Relaxed structures: Ca2Pd6As3

In Ca2Pd6As3, one Ca atom in 6 was replaced by Sc or Cd. All runs used one cell of 33 atoms, in which the atoms and the lattice relaxed.

Ca2Pd6As3 (P31m), relaxed in BEEF-vdW (VASP):
{"group": "P31m", "cell": {"a": 7.46, "c": 4.436}, "sites": [["As", "3c", 0, 0.374, 0.5001], ["Ca", "2b", "1/3", "2/3", 0], ["Pd", "3c", 0, 0.216, 0], ["Pd", "3c", 0, 0.7094, 0.4999]]}

Ca2Pd6As3 (P31m), relaxed in HSE06 (our DFT code):
{"group": "P31m", "cell": {"a": 7.318, "c": 4.391}, "sites": [["As", "3c", 0, 0.6281, 0.4999], ["Ca", "2b", "1/3", "2/3", 0.0001], ["Pd", "3c", 0, 0.2914, 0.5001], ["Pd", "3c", 0, 0.7831, 0]]}

Sc substituting for Ca in Ca2Pd6As3 (P31m), 1 in 6, relaxed in r2SCAN (our DFT code):
{"group": "R3", "cell": {"a": 12.689, "c": 13.004}, "sites": [["As", "9b", 0.0824, 0.2068, 0.501], ["As", "9b", 0.083, 0.2064, 0.833], ["As", "9b", 0.0853, 0.2093, 0.1661], ["Ca", "3a", 0, 0, 0.0012], ["Ca", "3a", 0, 0, 0.332], ["Ca", "9b", 0.0002, 0.3327, 0.0001], ["Pd", "9b", 0.0662, 0.8139, 0.667], ["Pd", "9b", 0.0678, 0.8061, 0.9994], ["Pd", "9b", 0.0712, 0.8101, 0.3339], ["Pd", "9b", 0.1947, 0.7638, 0.1676], ["Pd", "9b", 0.195, 0.7655, 0.833], ["Pd", "9b", 0.195, 0.7654, 0.5], ["Sc", "3a", 0, 0, 0.6634]]}

Sc substituting for Ca in Ca2Pd6As3 (P31m), 1 in 6, relaxed in PBEsol (our DFT code):
{"group": "R3", "cell": {"a": 12.601, "c": 12.845}, "sites": [["As", "9b", 0.0813, 0.2055, 0.8345], ["As", "9b", 0.0818, 0.2054, 0.1659], ["As", "9b", 0.0838, 0.2081, 0.4995], ["Ca", "3a", 0, 0, 0.3343], ["Ca", "3a", 0, 0, 0.6658], ["Ca", "9b", 0.0003, 0.333, 0.3334], ["Pd", "9b", 0.0673, 0.8119, 0.0002], ["Pd", "9b", 0.0684, 0.8065, 0.3326], ["Pd", "9b", 0.0706, 0.8094, 0.6673], ["Pd", "9b", 0.1935, 0.7649, 0.1663], ["Pd", "9b", 0.1936, 0.7638, 0.5013], ["Pd", "9b", 0.1937, 0.765, 0.8328], ["Sc", "3a", 0, 0, 0.999]]}

Sc substituting for Ca in Ca2Pd6As3 (P31m), 1 in 6, relaxed in BEEF-vdW (VASP) (doubtful: this method may have relaxed the cell to another structure than the given one):
{"group": "R3", "cell": {"a": 12.858, "c": 13.328}, "sites": [["As", "9b", 0.081, 0.2071, 0.5003], ["As", "9b", 0.0823, 0.205, 0.8351], ["As", "9b", 0.0849, 0.2088, 0.1665], ["Ca", "3a", 0, 0, 0.0028], ["Ca", "3a", 0, 0, 0.3313], ["Ca", "9b", 0.0022, 0.3349, 0.6674], ["Pd", "9b", 0.0652, 0.8192, 0.6688], ["Pd", "9b", 0.0664, 0.8058, 0.0007], ["Pd", "9b", 0.0717, 0.593, 0.0006], ["Pd", "9b", 0.1923, 0.7625, 0.1663], ["Pd", "9b", 0.1931, 0.7652, 0.5029], ["Pd", "9b", 0.1938, 0.766, 0.8343], ["Sc", "3a", 0, 0, 0.6371]]}

Sc substituting for Ca in Ca2Pd6As3 (P31m), 1 in 6, relaxed in HSE06 (our DFT code):
{"group": "R3", "cell": {"a": 12.63, "c": 13.137}, "sites": [["As", "9b", 0.0828, 0.2073, 0.5009], ["As", "9b", 0.0834, 0.2063, 0.8333], ["As", "9b", 0.0863, 0.2099, 0.1662], ["Ca", "3a", 0, 0, 0.0018], ["Ca", "3a", 0, 0, 0.3317], ["Ca", "9b", 0.0001, 0.3323, 0.0002], ["Pd", "9b", 0.0664, 0.8174, 0.6674], ["Pd", "9b", 0.0688, 0.8078, 0.9996], ["Pd", "9b", 0.0728, 0.5938, 0.0007], ["Pd", "9b", 0.1939, 0.763, 0.1674], ["Pd", "9b", 0.1942, 0.7649, 0.5007], ["Pd", "9b", 0.1946, 0.7656, 0.8331], ["Sc", "3a", 0, 0, 0.6575]]}

Cd substituting for Ca in Ca2Pd6As3 (P31m), 1 in 6, relaxed in r2SCAN (our DFT code):
{"group": "R3", "cell": {"a": 12.664, "c": 13.138}, "sites": [["As", "9b", 0.0822, 0.2075, 0.8305], ["As", "9b", 0.0842, 0.2082, 0.1704], ["As", "9b", 0.0855, 0.2092, 0.499], ["Ca", "3a", 0, 0, 0.3354], ["Ca", "3a", 0, 0, 0.6643], ["Ca", "9b", 0.0024, 0.3343, 0.0001], ["Cd", "3a", 0, 0, 0.0013], ["Pd", "9b", 0.0636, 0.8032, 0.3338], ["Pd", "9b", 0.0645, 0.8215, 0.0008], ["Pd", "9b", 0.0696, 0.5932, 0.3319], ["Pd", "9b", 0.1921, 0.7625, 0.4968], ["Pd", "9b", 0.1934, 0.7659, 0.8363], ["Pd", "9b", 0.1949, 0.766, 0.1668]]}

Cd substituting for Ca in Ca2Pd6As3 (P31m), 1 in 6, relaxed in PBEsol (our DFT code):
{"group": "R3", "cell": {"a": 12.569, "c": 12.987}, "sites": [["As", "9b", 0.0806, 0.2064, 0.8309], ["As", "9b", 0.0825, 0.207, 0.1701], ["As", "9b", 0.0841, 0.2083, 0.4989], ["Ca", "3a", 0, 0, 0.3354], ["Ca", "3a", 0, 0, 0.6642], ["Ca", "9b", 0.0022, 0.3343, 0.0001], ["Cd", "3a", 0, 0, 0.001], ["Pd", "9b", 0.0638, 0.8031, 0.3337], ["Pd", "9b", 0.0647, 0.8198, 0.0009], ["Pd", "9b", 0.0698, 0.5936, 0.332], ["Pd", "9b", 0.1905, 0.7618, 0.4971], ["Pd", "9b", 0.1918, 0.7653, 0.8362], ["Pd", "9b", 0.1932, 0.7654, 0.1666]]}

Cd substituting for Ca in Ca2Pd6As3 (P31m), 1 in 6, relaxed in BEEF-vdW (VASP):
{"group": "R3", "cell": {"a": 12.855, "c": 13.4}, "sites": [["As", "9b", 0.0815, 0.2067, 0.4975], ["As", "9b", 0.0831, 0.2075, 0.8367], ["As", "9b", 0.0844, 0.2087, 0.1656], ["Ca", "3a", 0, 0, 0.0022], ["Ca", "3a", 0, 0, 0.3308], ["Ca", "9b", 0.0025, 0.3338, 0.6668], ["Cd", "3a", 0, 0, 0.6683], ["Pd", "9b", 0.0655, 0.8214, 0.6676], ["Pd", "9b", 0.0655, 0.8054, 0.0004], ["Pd", "9b", 0.0707, 0.5925, 0.9985], ["Pd", "9b", 0.1907, 0.7619, 0.1632], ["Pd", "9b", 0.1916, 0.7652, 0.5036], ["Pd", "9b", 0.1933, 0.7652, 0.8331]]}

Cd substituting for Ca in Ca2Pd6As3 (P31m), 1 in 6, relaxed in HSE06 (our DFT code):
{"group": "R3", "cell": {"a": 12.602, "c": 13.258}, "sites": [["As", "9b", 0.0823, 0.2071, 0.8312], ["As", "9b", 0.084, 0.2076, 0.1692], ["As", "9b", 0.0856, 0.2093, 0.4994], ["Ca", "3a", 0, 0, 0.3357], ["Ca", "3a", 0, 0, 0.6645], ["Ca", "9b", 0.0023, 0.3343, 0.0001], ["Cd", "3a", 0, 0, 0.0011], ["Pd", "9b", 0.0659, 0.8225, 0.0007], ["Pd", "9b", 0.0662, 0.8066, 0.3336], ["Pd", "9b", 0.0711, 0.5924, 0.3322], ["Pd", "9b", 0.1912, 0.7619, 0.4972], ["Pd", "9b", 0.1922, 0.7651, 0.8363], ["Pd", "9b", 0.1936, 0.7653, 0.1663]]}
